Relaxed structures: HfZr2TiSi4

The amount of Nb in HfZr2TiSi4 was varied, by putting it in place of one Zr atom (site 1 of 2) in cells of 32 and 16 atoms. In each cell the atoms and the lattice relaxed.

Nb substituting for Zr (site 1 of 2) in HfZr2TiSi4 (Pm), 12.5% Nb, relaxed in PBE:
32
Lattice="-5.1946 0 -6.8322 5.2546 0 -6.8781 5.2246 -7.5005 -0.0229" pbc="T T T"
Zr 0.708 -1.873 -12.509
Hf 3.325 -3.746 -11.495
Si 0.815 -3.759 -10.514
Si 0.807 0 -10.518
Si 4.534 -5.62 -9.992
Si -0.691 -1.88 -9.97
Ti 2.003 -5.624 -9.084
Ti 7.231 -5.627 -9.115
Ti 2.007 -1.874 -9.092
Zr -0.628 -3.751 -8.057
Zr 4.597 -3.749 -8.08
Zr -0.639 0 -8.066
Si 7.147 -3.758 -7.252
Si 1.923 -3.743 -7.229
Si -3.356 0 -7.23
Si 1.935 0 -7.247
Si 3.336 -5.631 -6.595
Si 8.579 -5.643 -6.636
Si -1.888 -1.869 -6.572
Si 3.354 -1.857 -6.613
Zr 0.678 -5.628 -5.654
Zr 5.915 -5.639 -5.665
Zr 0.69 -1.861 -5.642
Hf 3.295 -3.754 -4.639
Hf -1.945 0 -4.608
Hf 3.29 0 -4.639
Si 0.785 -3.742 -3.659
Si 0.778 0 -3.633
Si 4.498 -5.647 -3.109
Si -0.727 -1.854 -3.086
Ti 1.973 -1.876 -2.228
Nb -0.673 0 -1.211

Nb substituting for Zr (site 1 of 2) in HfZr2TiSi4 (Pm), 12.5% Nb, relaxed in r2SCAN:
32
Lattice="-5.1759 0 -6.8045 5.2419 0 -6.8549 5.2089 -7.4787 -0.0252" pbc="T T T"
Zr 0.711 -1.867 -12.464
Hf 3.318 -3.735 -11.451
Si 0.812 -3.748 -10.475
Si 0.805 0 -10.479
Si 4.531 -5.604 -9.961
Si -0.678 -1.874 -9.936
Ti 2 -5.608 -9.051
Ti 7.214 -5.611 -9.085
Ti 2.005 -1.868 -9.06
Zr 4.587 -3.738 -8.053
Zr -0.622 -3.74 -8.027
Zr -0.632 0 -8.036
Si 1.926 -3.732 -7.201
Si 7.135 -3.747 -7.227
Si -3.336 0 -7.2
Si 1.94 0 -7.22
Si 3.323 -5.615 -6.572
Si 8.55 -5.627 -6.616
Si 3.341 -1.852 -6.591
Si -1.886 -1.863 -6.547
Zr 0.678 -5.612 -5.635
Zr 5.899 -5.624 -5.647
Zr 0.691 -1.855 -5.622
Hf 3.285 -3.744 -4.621
Hf -1.938 0 -4.588
Hf 3.281 0 -4.621
Si 0.779 -3.731 -3.645
Si 0.772 0 -3.618
Si 4.492 -5.631 -3.102
Si -0.717 -1.848 -3.077
Ti 1.967 -1.87 -2.221
Nb -0.67 0 -1.206

Nb substituting for Zr (site 1 of 2) in HfZr2TiSi4 (Pm), 25% Nb, relaxed in PBE:
16
Lattice="-5.206 3.7478 0.0172 5.206 3.7478 -0.0172 0.0225 -3.7478 -6.8192" pbc="T T T"
Si -1.876 -1.887 -6.56
Si -1.876 1.887 -6.56
Zr 0.677 -1.872 -5.62
Zr 0.677 1.872 -5.62
Hf -1.938 0 -4.6
Hf 3.279 0 -4.598
Si 0.771 0 -3.618
Si 0.768 3.748 -3.636
Si -0.726 1.851 -3.071
Si 4.48 1.897 -3.088
Ti -3.242 1.866 -2.201
Ti 1.964 1.882 -2.218
Nb -0.664 0 -1.205
Zr -0.656 3.748 -1.198
Si -3.361 3.748 -0.382
Si 1.903 3.748 -0.379

Nb substituting for Zr (site 1 of 2) in HfZr2TiSi4 (Pm), 25% Nb, relaxed in r2SCAN:
16
Lattice="-5.1889 3.7361 0.0194 5.1889 3.7361 -0.0194 0.0254 -3.7361 -6.7941" pbc="T T T"
Si -1.874 -1.88 -6.536
Si -1.874 1.88 -6.536
Zr 0.676 -1.866 -5.601
Zr 0.676 1.866 -5.601
Hf -1.931 0 -4.58
Hf 3.269 0 -4.58
Si 0.765 0 -3.603
Si 0.762 3.736 -3.623
Si -0.715 1.845 -3.061
Si 4.474 1.891 -3.081
Ti -3.23 1.86 -2.192
Ti 1.959 1.876 -2.211
Nb -0.661 0 -1.2
Zr -0.652 3.736 -1.194
Si -3.343 3.736 -0.378
Si 1.904 3.736 -0.377
